Relaxed structures: Ir2Co

The amount of Mn in Ir2Co was varied, by putting it in place of one Co atom in cells of 36, 18 and 12 atoms. In each cell the atoms and the lattice relaxed.

Ir2Co (C2/m), spin-polarized, relaxed in PBEsol:
{"group": "C2/m", "cell": {"a": 9.624, "b": 2.679, "c": 6.229, "beta": 104.86}, "sites": [["Co", "4i", 0.0282, 0, 0.3088], ["Ir", "4i", 0.1365, 0.5, 0.0288], ["Ir", "4i", 0.1895, 0.5, 0.6331]]}

Mn substituting for Co in Ir2Co (C2/m), 8.33% Mn, spin-polarized, relaxed in PBEsol:
36
Lattice="3.2197 4.0195 6.0227 -3.2197 4.0195 -6.0227 -9.6226 0 -0.0014" pbc="T T T"
Ir -6.761 4.019 -5.852
Co -3.437 3.997 -4.162
Ir -5.626 2.68 -3.82
Ir -10.437 4.018 -3.811
Ir -5.618 5.359 -3.816
Ir -2.4 2.68 -2.201
Ir -7.218 4.018 -2.21
Ir -2.419 5.363 -2.221
Co -4.593 1.342 -1.863
Co -9.403 2.68 -1.856
Co -4.593 4.017 -1.863
Co -9.404 5.355 -1.86
Co -4.6 6.699 -1.853
Ir -1.266 1.344 -0.167
Ir -6.08 2.68 -0.178
Ir -1.266 4.015 -0.167
Ir -6.079 5.358 -0.178
Ir -1.267 6.699 -0.181
Ir -8.357 1.335 0.183
Ir -3.547 2.68 0.177
Ir -8.357 4.024 0.183
Ir -3.542 5.359 0.171
Ir -8.352 6.699 0.169
Co -5.031 1.335 1.858
Mn -0.206 2.68 1.856
Co -5.031 4.024 1.858
Co -0.217 5.381 1.86
Co -5.031 6.699 1.86
Ir -7.217 2.68 2.215
Ir -2.398 4.02 2.206
Ir -7.217 5.361 2.212
Ir -3.998 2.68 3.804
Ir 0.801 4.016 3.801
Ir -3.998 5.361 3.813
Co -6.184 4.024 4.163
Ir -2.859 4.021 5.845

Mn substituting for Co in Ir2Co (C2/m), 8.33% Mn, spin-polarized, relaxed in r2SCAN (doubtful):
36
Lattice="3.269 4.0405 6.1158 -3.269 4.0405 -6.1158 -9.7147 0 -0.031" pbc="T T T"
Ir -6.851 4.04 -5.969
Co -3.491 3.991 -4.217
Ir -5.723 2.694 -3.9
Ir -10.58 4.041 -3.907
Ir -5.727 5.38 -3.899
Ir -7.267 4.037 -2.251
Ir -2.405 2.694 -2.226
Ir -2.409 5.385 -2.235
Co -4.632 1.344 -1.919
Co -9.497 2.694 -1.917
Co -4.632 4.043 -1.919
Co -9.486 5.388 -1.93
Co -4.654 6.734 -1.887
Ir -1.279 1.34 -0.165
Ir -6.137 2.694 -0.175
Ir -1.279 4.047 -0.165
Ir -6.138 5.387 -0.176
Ir -1.279 6.734 -0.17
Ir -8.426 1.34 0.128
Ir -8.426 4.047 0.128
Ir -3.581 5.387 0.147
Ir -8.43 6.734 0.125
Ir -3.573 2.694 0.153
Co -5.084 1.342 1.877
Mn -0.218 2.694 1.887
Co -5.084 4.046 1.877
Co -0.221 5.437 1.899
Co -5.087 6.734 1.886
Ir -7.28 2.694 2.21
Ir -2.458 4.048 2.217
Ir -7.311 5.387 2.208
Ir -3.997 2.694 3.858
Ir 0.86 4.043 3.881
Ir -3.998 5.391 3.865
Co -6.217 4.04 4.186
Ir -2.869 4.041 5.939

Mn substituting for Co in Ir2Co (C2/m), 16.7% Mn, spin-polarized, relaxed in PBEsol:
18
Lattice="-1.5901 0 6.0227 -4.8104 -4.02 -0.0017 4.8104 -4.02 0.0017" pbc="T T T"
Ir 1.268 -6.704 0.18
Ir 1.268 -4.016 0.18
Ir 1.268 -1.34 0.175
Mn -0.207 -5.36 1.857
Co -5.027 -4.038 1.857
Co -0.216 -2.662 1.858
Ir 2.406 -5.36 2.21
Ir -2.396 -4.021 2.209
Ir 2.415 -2.679 2.211
Ir -3.992 -5.36 3.813
Ir 0.8 -4.026 3.803
Ir -4.011 -2.674 3.801
Co -1.379 -5.36 4.175
Co 3.437 -4.018 4.164
Co -1.373 -2.682 4.163
Ir -2.858 -1.34 5.839
Ir -2.857 -6.697 5.854
Ir -2.857 -4.023 5.854

Mn substituting for Co in Ir2Co (C2/m), 16.7% Mn, spin-polarized, relaxed in r2SCAN (doubtful):
18
Lattice="-1.5942 0 6.1098 -4.8674 -4.0443 -0.0135 4.8674 -4.0443 0.0135" pbc="T T T"
Ir 1.288 -6.746 0.157
Ir 1.288 -4.039 0.157
Ir 1.292 -1.348 0.163
Mn -0.226 -5.392 1.893
Co -5.099 -4.089 1.887
Co -0.231 -2.651 1.901
Ir 2.429 -5.392 2.235
Ir -2.471 -4.036 2.223
Ir 2.397 -2.704 2.236
Ir -3.997 -5.392 3.875
Ir 0.862 -4.044 3.888
Ir -4.005 -2.696 3.875
Co 3.509 -4.043 4.214
Co -1.358 -2.698 4.201
Co -1.392 -5.392 4.251
Ir -2.879 -6.75 5.945
Ir -2.879 -4.035 5.945
Ir -2.874 -1.348 5.941

Mn substituting for Co in Ir2Co (C2/m), 25% Mn, spin-polarized, relaxed in PBEsol:
12
Lattice="-4.8114 1.3396 -0.003 0.001 5.362 0.0013 1.588 -2.6821 -6.026" pbc="T T T"
Ir -1.95 0.001 -5.85
Ir -1.954 2.676 -5.847
Co -3.441 1.339 -4.167
Mn -3.427 4.015 -4.175
Ir -0.805 1.341 -3.819
Ir -0.814 4.021 -3.813
Ir -2.416 0 -2.213
Ir -2.42 2.68 -2.229
Co 0.215 0.001 -1.861
Co 0.211 2.681 -1.85
Ir -1.263 1.341 -0.161
Ir -1.269 4.02 -0.18

Mn substituting for Co in Ir2Co (C2/m), 25% Mn, spin-polarized, relaxed in r2SCAN (doubtful):
12
Lattice="-4.8737 1.347 -0.0045 0.0015 5.3931 -0.0024 1.6077 -2.6934 -6.1285" pbc="T T T"
Ir -1.971 0.009 -5.983
Ir -1.967 2.692 -5.977
Co -3.5 1.366 -4.227
Mn -3.498 4.045 -4.234
Ir -0.879 1.339 -3.905
Ir -0.863 4.046 -3.9
Ir -2.402 0.006 -2.224
Ir -2.394 2.687 -2.237
Co 0.239 0.01 -1.919
Co 0.217 2.685 -1.873
Ir -1.29 1.351 -0.16
Ir -1.28 4.044 -0.174
